Mg4Sb2O (I4/mmm)

This crystal was derived from Ca4Sb2O (I4/mmm) by replacing Ca by Mg.

How was it computed?
The geometry is from PBEsol (VASP, 520 eV cutoff) under symmetry constraints. Single-point runs followed with the hybrid HSE06@PBE (GPAW) and LAK (VASP). Values from the machine-learned potential SevenNet-l3i5 follow a separate relaxation.

Computing times, on virtual CPUs of a shared server
Method | k-points | One run
PBEsol (VASP) | 8×8×8 | not given
LAK (VASP) | 8×8×8 | not given
HSE06@PBE (GPAW) | 4×4×4 | 8 min on 8 CPUs
SevenNet-l3i5 | n/a | under 1 s on 1 CPU
One run is the wall time to compute the 7-atom cell from scratch, at fixed geometry with those k-points, plus any analysis of its bands, orbitals and charges, which differs between methods.

The HSE06@PBE k-mesh misses a band edge, which was reached by a step of 0.10 eV along the PBEsol bands.

Where are the atoms?
The crystal is tetragonal (I4/mmm). Its primitive cell in fractional coordinates:
a, b, c = 4.311, 4.311, 7.815 Å; α, β, γ = 106.01°, 73.99°, 90°
O 0.5 0.5 0
Mg 0.6555 0.3445 0.689
Mg 0.3445 0.6555 0.311
Mg 0 0.5 0
Mg 0.5 0 0
Sb 0.8552 0.1448 0.2895
Sb 0.1448 0.8552 0.7105

What is known of its stability?
At 0 K, SevenNet-l3i5 finds no imaginary vibration in a supercell of 28 atoms.

What does the calculation predict?
Property | Method and value
Band gap (eV) | PBEsol gives 0.16, HSE06@PBE gives 0.66, LAK gives 0.55
Formation energy (eV/atom) | PBEsol gives −1.021, SevenNet-l3i5 gives −0.967
Volume per atom (Å³) | PBEsol gives 19.10, SevenNet-l3i5 gives 19.47
Bulk modulus (GPa) | SevenNet-l3i5 gives 66